Relaxed structures: HfTi3Si4

A uniaxial stress strained HfTi3Si4 along [100]. Positive strain is tensile. Indices refer to the conventional cell of the ordered crystal (Pm). The atoms and the rest of the lattice relaxed, so that the only stress is the imposed one.

HfTi3Si4 (Pm), -1.5% uniaxial strain along [100], relaxed in PBEsol (VASP):
{"group": "Pm", "cell": {"a": 4.959, "b": 3.663, "c": 6.595, "beta": 90.55}, "sites": [["Hf", "1b", 0.1318, 0.5, 0.179], ["Si", "1a", 0.1464, 0, 0.4685], ["Si", "1a", 0.359, 0, 0.9463], ["Si", "1b", 0.6448, 0.5, 0.0378], ["Si", "1b", 0.8487, 0.5, 0.547], ["Ti", "1a", 0.6283, 0, 0.3217], ["Ti", "1a", 0.8708, 0, 0.8216], ["Ti", "1b", 0.3702, 0.5, 0.678]]}

HfTi3Si4 (Pm), -3% uniaxial strain along [100], relaxed in PBEsol (VASP):
{"group": "Pm", "cell": {"a": 4.884, "b": 3.672, "c": 6.631, "beta": 90.56}, "sites": [["Hf", "1b", 0.1336, 0.5, 0.1821], ["Si", "1a", 0.1479, 0, 0.4695], ["Si", "1a", 0.3576, 0, 0.9478], ["Si", "1b", 0.6465, 0.5, 0.0358], ["Si", "1b", 0.847, 0.5, 0.5459], ["Ti", "1a", 0.6299, 0, 0.3191], ["Ti", "1a", 0.8694, 0, 0.8191], ["Ti", "1b", 0.3681, 0.5, 0.6808]]}

HfTi3Si4 (Pm), -4.5% uniaxial strain along [100], relaxed in PBEsol (VASP):
{"group": "Pm", "cell": {"a": 4.808, "b": 3.68, "c": 6.675, "beta": 90.58}, "sites": [["Hf", "1b", 0.1356, 0.5, 0.1855], ["Si", "1a", 0.1497, 0, 0.4708], ["Si", "1a", 0.3559, 0, 0.9496], ["Si", "1b", 0.6485, 0.5, 0.0335], ["Si", "1b", 0.8451, 0.5, 0.5445], ["Ti", "1a", 0.6315, 0, 0.316], ["Ti", "1a", 0.8679, 0, 0.816], ["Ti", "1b", 0.3659, 0.5, 0.684]]}

HfTi3Si4 (Pm), -4.5% uniaxial strain along [100], other dimensions held, relaxed in PBEsol (VASP):
{"group": "Pm", "cell": {"a": 4.808, "b": 3.653, "c": 6.567, "beta": 90.52}, "sites": [["Hf", "1b", 0.1348, 0.5, 0.1833], ["Si", "1a", 0.1486, 0, 0.4704], ["Si", "1a", 0.357, 0, 0.9484], ["Si", "1b", 0.6475, 0.5, 0.0346], ["Si", "1b", 0.8459, 0.5, 0.5454], ["Ti", "1a", 0.6308, 0, 0.318], ["Ti", "1a", 0.8686, 0, 0.8181], ["Ti", "1b", 0.3667, 0.5, 0.6819]]}
